Sr4Al5Si (Amm2)

Sr4Al5Si was modelled from Sr2Ga3 (Cmcm) by replacing 83.3% of the Ga by Al in an ordered pattern, then replacing Ga by Si.

Structure relaxed by r2SCAN in our DFT code. Relaxed separately: the hybrid HSE06 (our DFT code), PBEsol (our DFT code) and the machine-learned potential SevenNet-0.

Computing times, on virtual CPUs of a shared AMD EPYC server
Method | k-points | One run
r2SCAN (our DFT code) | 7×6×6 | 2.1 min on 1 CPU
PBEsol (our DFT code) | 7×6×6 | 67 s on 1 CPU
rMS-RPBEl (VASP) | 7×6×6 | not given
r2SCAN (our DFT code, second run) | 7×6×6 | 2.6 min on 4 CPUs
HSE06 (our DFT code) | 7×6×6 | 55 s on 8 CPUs
SevenNet-0 | n/a | under 1 s on 1 CPU
One run is the wall time to compute the 10-atom cell from scratch, at fixed geometry with those k-points, plus any analysis of its bands, orbitals and charges, which differs between methods.

HSE06 tends to make a metal's bands too wide and its moments too large, so a GGA is often nearer to measurement. The density of states is a broadened average over interpolated bands, and can be 20% or more from the value at the Fermi level itself.

Property | r2SCAN | HSE06 | PBEsol | SevenNet-0
Formation energy (eV/atom) | −0.317 | −0.283 | −0.249 | −0.273
Volume per atom (Å³) | 29.39 | 29.30 | 28.15 | 29.51
Bulk modulus (GPa) | 39 | n/a | 35 | 34
Density of states at E_F (states/eV per atom) | 0.45 | 0.32 | 0.59 | n/a
Shear modulus (GPa) | 27 | n/a | n/a | 13
Debye temperature from elasticity (K) | 328 | n/a | n/a | 233
Highest phonon at Γ (cm⁻¹) | n/a | n/a | 370 | 314

It has no band gap in r2SCAN. It has none in HSE06 either.

At 0 K, PBEsol finds no imaginary vibration at the zone centre.

Orthorhombic, Amm2 (No. 38), with a = 4.411 Å, b = 4.800 Å, c = 27.759 Å
Al 2a (0, 0, 0.6134), 2b (1/2, 0, 0.3856), 2b (1/2, 0, 0.4781), 2a (0, 0, 0.3356), 2b (1/2, 0, 0.6633)
Si 2a (0, 0, 0.5241)
Sr 2a (0, 0, 0.9332), 2b (1/2, 0, 0.0675), 2a (0, 0, 0.2014), 2b (1/2, 0, 0.7978)